Relaxed structures: Y3Fe8Ni

One point defect at a time was put into Y3Fe8Ni: Fe vacancy (6-fold site); Y vacancy (20-fold site). The perfect cell has 36 atoms. Its lattice was held, and the atoms relaxed.

Y3Fe8Ni (R-3m), spin-polarized, relaxed in r2SCAN:
{"group": "R-3m", "cell": {"a": 5.134, "c": 24.587}, "sites": [["Fe", "6c", 0, 0, 0.3328], ["Fe", "18h", 0.0004, 0.5002, 0.919], ["Ni", "3b", 0, 0, 0.5], ["Y", "3a", 0, 0, 0], ["Y", "6c", 0, 0, 0.142]]}

A neutral Fe vacancy (6-fold site) in Y3Fe8Ni (R-3m), 36-atom cell, spin-polarized, relaxed in r2SCAN:
35
Lattice="2.5669 -1.482 -8.1957 -7.7006 -4.4459 0 -7.7006 4.4459 0" pbc="T T T"
Fe -2.569 -4.27 -8.185
Y -7.798 -1.537 -8.193
Y -2.568 -1.37 -8.193
Fe -5.287 -0.086 -8.185
Fe 0.15 -0.086 -8.193
Y -5.041 2.91 -8.179
Fe -10.273 -1.468 -6.26
Fe -3.865 0.739 -6.26
Fe -1.271 0.734 -6.264
Fe -6.405 -3.72 -6.193
Fe -3.853 -3.701 -6.192
Fe -5.144 -1.488 -6.195
Fe 0.019 -1.485 -6.193
Fe -6.422 0.741 -6.192
Fe -8.984 0.753 -6.195
Y -7.71 -1.489 -4.731
Y -2.565 -1.471 -4.731
Y -5.122 2.957 -4.676
Ni -2.556 1.476 -4.151
Ni -5.133 -2.957 -4.084
Ni -7.707 1.478 -4.084
Y -10.276 -0.002 -3.482
Y -5.136 0.008 -3.482
Y 0.015 -0.009 -3.478
Fe -8.989 -2.224 -2.02
Fe -6.422 -2.226 -2.005
Fe -3.849 -2.222 -2.006
Fe -7.701 -0.002 -2.006
Fe -2.568 0.005 -2.02
Fe -8.984 2.229 -2.005
Fe -12.831 0.003 -1.908
Fe -6.418 2.219 -1.908
Fe -3.843 2.219 -1.926
Fe -7.706 -1.484 -0.018
Fe -2.568 -1.476 -0.018

A neutral Fe vacancy (6-fold site) in Y3Fe8Ni (R-3m), 36-atom cell, spin-polarized, relaxed in PBEsol:
35
Lattice="2.4951 -1.4405 -8.0572 -7.4852 -4.3216 0 -7.4852 4.3216 0" pbc="T T T"
Fe -2.495 -4.167 -8.052
Fe -5.124 -0.077 -8.052
Y -4.879 2.817 -8.047
Fe -9.985 -1.427 -6.17
Fe -3.757 0.718 -6.17
Fe -1.239 0.715 -6.174
Fe -6.229 -3.616 -6.097
Fe -3.742 -3.595 -6.096
Fe -5.001 -1.447 -6.099
Fe 0.017 -1.441 -6.097
Fe -8.733 0.733 -6.099
Fe -6.243 0.717 -6.096
Y -7.498 -1.449 -4.649
Y -2.494 -1.425 -4.649
Y -4.976 2.873 -4.614
Ni -2.488 1.437 -4.059
Ni -4.99 -2.877 -4.013
Ni -7.488 1.438 -4.013
Y -9.996 -0.005 -3.424
Y -4.994 0.016 -3.424
Y 0.021 -0.012 -3.42
Fe -8.726 -2.166 -1.975
Fe -6.241 -2.153 -1.962
Fe -3.744 -2.148 -1.964
Fe -7.497 -0.005 -1.964
Fe -2.487 -0.004 -1.975
Fe -8.741 2.16 -1.962
Fe -12.472 -0.02 -1.856
Fe -6.219 2.168 -1.856
Fe -3.757 2.169 -1.872
Fe -7.489 -1.442 -0.014
Fe -2.495 -1.437 -0.014
Y -10.094 -0.065 -0.003
Y -4.99 0.131 -0.003
Fe -2.362 1.363 -0.001

A neutral Y vacancy (20-fold site) in Y3Fe8Ni (R-3m), 36-atom cell, spin-polarized, relaxed in r2SCAN:
{"group": "C2/m", "cell": {"a": 8.892, "b": 15.401, "c": 8.715, "beta": 109.88}, "sites": [["Fe", "4i", 0.076, 0.5, 0.2253], ["Fe", "4i", 0.2057, 0.5, 0.0061], ["Fe", "8j", 0.0807, 0.175, 0.249], ["Fe", "8j", 0.148, 0.1478, 0.9996], ["Fe", "8j", 0.1572, 0.4151, 0.7528], ["Fe", "8j", 0.1747, 0.0881, 0.7451], ["Fe", "8j", 0.1756, 0.252, 0.7744], ["Ni", "2d", 0, 0.5, 0.5], ["Ni", "4h", 0, 0.1682, 0.5], ["Y", "4g", 0, 0.3336, 0], ["Y", "4i", 0.1084, 0, 0.3427], ["Y", "8j", 0.1466, 0.3373, 0.431]]}

A neutral Y vacancy (20-fold site) in Y3Fe8Ni (R-3m), 36-atom cell, spin-polarized, relaxed in PBEsol:
{"group": "C2/m", "cell": {"a": 8.643, "b": 14.97, "c": 8.557, "beta": 109.68}, "sites": [["Fe", "4i", 0.0824, 0.5, 0.2404], ["Fe", "4i", 0.188, 0.5, 0.0039], ["Fe", "8j", 0.0811, 0.1717, 0.2432], ["Fe", "8j", 0.1556, 0.155, 0.9999], ["Fe", "8j", 0.1624, 0.415, 0.7575], ["Fe", "8j", 0.172, 0.2516, 0.764], ["Fe", "8j", 0.1749, 0.0858, 0.7523], ["Ni", "2d", 0, 0.5, 0.5], ["Ni", "4h", 0, 0.1679, 0.5], ["Y", "4g", 0, 0.3335, 0], ["Y", "4i", 0.1261, 0, 0.3891], ["Y", "8j", 0.1447, 0.3352, 0.4289]]}
